Relaxed structures: As4S3

Biaxial strain was applied to As4S3 in the (001) plane. Positive strain is tensile. The atoms and the rest of the lattice relaxed, so that the only stress is the imposed one.

As4S3 (Pnma), -1% biaxial strain in the (001) plane, relaxed in rev-vdW-DF2 (VASP):
{"group": "Pnma", "cell": {"a": 8.871, "b": 7.826, "c": 10.26}, "sites": [["As", "4c", 0.0374, 0.25, 0.922], ["As", "4c", 0.1587, 0.25, 0.4407], ["As", "8d", 0.1405, 0.5874, 0.2252], ["S", "4c", 0.0905, 0.75, 0.8888], ["S", "8d", 0.1664, 0.0314, 0.5887]]}

As4S3 (Pnma), -1% biaxial strain in the (001) plane, relaxed in r2SCAN+D3(BJ) (VASP):
{"group": "Pnma", "cell": {"a": 9.026, "b": 7.848, "c": 10.316}, "sites": [["As", "4c", 0.024, 0.25, 0.9239], ["As", "4c", 0.1591, 0.25, 0.4414], ["As", "8d", 0.149, 0.591, 0.2195], ["S", "4c", 0.0985, 0.75, 0.89], ["S", "8d", 0.1652, 0.0348, 0.5856]]}

As4S3 (Pnma), -0.5% biaxial strain in the (001) plane, relaxed in HSE06+D3 (VASP):
{"group": "Pnma", "cell": {"a": 9.306, "b": 8.115, "c": 10.662}, "sites": [["As", "4c", 0.0168, 0.25, 0.9165], ["As", "4c", 0.1699, 0.25, 0.4459], ["As", "8d", 0.1542, 0.5973, 0.2173], ["S", "4c", 0.0956, 0.75, 0.901], ["S", "8d", 0.1704, 0.0426, 0.5839]]}

As4S3 (Pnma), -0.5% biaxial strain in the (001) plane, relaxed in rev-vdW-DF2 (VASP):
{"group": "Pnma", "cell": {"a": 8.916, "b": 7.866, "c": 10.201}, "sites": [["As", "4c", 0.0357, 0.25, 0.9236], ["As", "4c", 0.1582, 0.25, 0.4401], ["As", "8d", 0.1403, 0.5883, 0.2253], ["S", "4c", 0.0926, 0.75, 0.8866], ["S", "8d", 0.1665, 0.0327, 0.5889]]}

As4S3 (Pnma), -0.5% biaxial strain in the (001) plane, relaxed in r2SCAN+D3(BJ) (VASP):
{"group": "Pnma", "cell": {"a": 9.071, "b": 7.888, "c": 10.256}, "sites": [["As", "4c", 0.0224, 0.25, 0.9257], ["As", "4c", 0.1584, 0.25, 0.4408], ["As", "8d", 0.1488, 0.5917, 0.2195], ["S", "4c", 0.1008, 0.75, 0.8877], ["S", "8d", 0.1653, 0.036, 0.5859]]}

As4S3 (Pnma), +0.5% biaxial strain in the (001) plane, relaxed in HSE06+D3 (VASP):
{"group": "Pnma", "cell": {"a": 9.4, "b": 8.196, "c": 10.538}, "sites": [["As", "4c", 0.0137, 0.25, 0.9199], ["As", "4c", 0.1689, 0.25, 0.4441], ["As", "8d", 0.1541, 0.5988, 0.217], ["S", "4c", 0.0995, 0.75, 0.8965], ["S", "8d", 0.1706, 0.0448, 0.5837]]}

As4S3 (Pnma), +0.5% biaxial strain in the (001) plane, relaxed in rev-vdW-DF2 (VASP):
{"group": "Pnma", "cell": {"a": 9.005, "b": 7.945, "c": 10.094}, "sites": [["As", "4c", 0.0329, 0.25, 0.9265], ["As", "4c", 0.1579, 0.25, 0.4389], ["As", "8d", 0.14, 0.5898, 0.2253], ["S", "4c", 0.0959, 0.75, 0.8827], ["S", "8d", 0.1672, 0.0349, 0.5891]]}

As4S3 (Pnma), +0.5% biaxial strain in the (001) plane, relaxed in r2SCAN+D3(BJ) (VASP):
{"group": "Pnma", "cell": {"a": 9.163, "b": 7.967, "c": 10.144}, "sites": [["As", "4c", 0.0193, 0.25, 0.9295], ["As", "4c", 0.1574, 0.25, 0.4392], ["As", "8d", 0.1484, 0.5932, 0.2189], ["S", "4c", 0.1048, 0.75, 0.883], ["S", "8d", 0.1657, 0.0382, 0.5857]]}

As4S3 (Pnma), +1% biaxial strain in the (001) plane, relaxed in HSE06+D3 (VASP):
{"group": "Pnma", "cell": {"a": 9.446, "b": 8.237, "c": 10.469}, "sites": [["As", "4c", 0.0128, 0.25, 0.9216], ["As", "4c", 0.1686, 0.25, 0.4438], ["As", "8d", 0.1531, 0.5996, 0.2173], ["S", "4c", 0.1013, 0.75, 0.8943], ["S", "8d", 0.1714, 0.0458, 0.5842]]}

As4S3 (Pnma), +1% biaxial strain in the (001) plane, relaxed in rev-vdW-DF2 (VASP):
{"group": "Pnma", "cell": {"a": 9.05, "b": 7.985, "c": 10.044}, "sites": [["As", "4c", 0.0315, 0.25, 0.9278], ["As", "4c", 0.1578, 0.25, 0.4384], ["As", "8d", 0.1398, 0.5906, 0.2253], ["S", "4c", 0.0975, 0.75, 0.8809], ["S", "8d", 0.1676, 0.0361, 0.5893]]}

As4S3 (Pnma), +1% biaxial strain in the (001) plane, relaxed in r2SCAN+D3(BJ) (VASP):
{"group": "Pnma", "cell": {"a": 9.208, "b": 8.007, "c": 10.092}, "sites": [["As", "4c", 0.0179, 0.25, 0.9311], ["As", "4c", 0.1571, 0.25, 0.4387], ["As", "8d", 0.1482, 0.594, 0.2188], ["S", "4c", 0.1066, 0.75, 0.8811], ["S", "8d", 0.166, 0.0394, 0.5859]]}

As4S3 (Pnma), +1% biaxial strain in the (001) plane, other dimensions held, relaxed in HSE06+D3 (VASP):
{"group": "Pnma", "cell": {"a": 9.446, "b": 8.237, "c": 10.569}, "sites": [["As", "4c", 0.013, 0.25, 0.919], ["As", "4c", 0.17, 0.25, 0.4452], ["As", "8d", 0.154, 0.5996, 0.2174], ["S", "4c", 0.0994, 0.75, 0.8978], ["S", "8d", 0.1716, 0.0458, 0.5843]]}

As4S3 (Pnma), +1% biaxial strain in the (001) plane, other dimensions held, relaxed in rev-vdW-DF2 (VASP):
{"group": "Pnma", "cell": {"a": 9.05, "b": 7.985, "c": 10.148}, "sites": [["As", "4c", 0.0313, 0.25, 0.9262], ["As", "4c", 0.1584, 0.25, 0.4398], ["As", "8d", 0.1408, 0.5906, 0.2247], ["S", "4c", 0.0967, 0.75, 0.8839], ["S", "8d", 0.1674, 0.036, 0.5892]]}

As4S3 (Pnma), +1% biaxial strain in the (001) plane, other dimensions held, relaxed in r2SCAN+D3(BJ) (VASP):
{"group": "Pnma", "cell": {"a": 9.208, "b": 8.007, "c": 10.21}, "sites": [["As", "4c", 0.0182, 0.25, 0.9282], ["As", "4c", 0.1586, 0.25, 0.4405], ["As", "8d", 0.1492, 0.594, 0.2188], ["S", "4c", 0.1047, 0.75, 0.8852], ["S", "8d", 0.1662, 0.0393, 0.5861]]}
